Relaxed structures: WMo3S8

In WMo3S8, one Mo atom in 6 (site 2 of 3) was replaced by Sc or Bi. All runs used one cell of 24 atoms, in which the atoms and the lattice relaxed.

Sc substituting for Mo (site 2 of 3) in WMo3S8 (Pmm2), 1 in 6, spin-polarized, relaxed in PBE+D3(BJ) (VASP):
{"group": "Amm2", "cell": {"a": 11.951, "b": 6.4, "c": 11.086}, "sites": [["Mo", "2b", 0.5, 0, 0.8368], ["Mo", "4d", 0, 0.25, 0.9162], ["Mo", "4e", 0.5, 0.2447, 0.0815], ["S", "4c", 0.1298, 0, 0.3333], ["S", "4c", 0.1299, 0, 0.8334], ["S", "4c", 0.3679, 0, 0.1609], ["S", "4c", 0.3727, 0, 0.6666], ["S", "8f", 0.1298, 0.2499, 0.0834], ["S", "8f", 0.3679, 0.2414, 0.9195], ["Sc", "2b", 0.5, 0, 0.3333], ["W", "2a", 0, 0, 0.1672], ["W", "2a", 0, 0, 0.6673]]}

Bi substituting for Mo (site 2 of 3) in WMo3S8 (Pmm2), 1 in 6, spin-polarized, relaxed in PBE+D3(BJ) (VASP):
{"group": "Amm2", "cell": {"a": 11.904, "b": 6.509, "c": 11.273}, "sites": [["Bi", "2b", 0.5, 0, 0.3332], ["Mo", "2b", 0.5, 0, 0.8371], ["Mo", "4d", 0, 0.2499, 0.9162], ["Mo", "4e", 0.5, 0.2442, 0.0813], ["S", "4c", 0.1289, 0, 0.8331], ["S", "4c", 0.1291, 0, 0.3331], ["S", "4c", 0.3643, 0, 0.1505], ["S", "4c", 0.3741, 0, 0.6666], ["S", "8f", 0.1288, 0.2499, 0.5837], ["S", "8f", 0.3643, 0.2258, 0.9246], ["W", "2a", 0, 0, 0.1673], ["W", "2a", 0, 0, 0.6674]]}
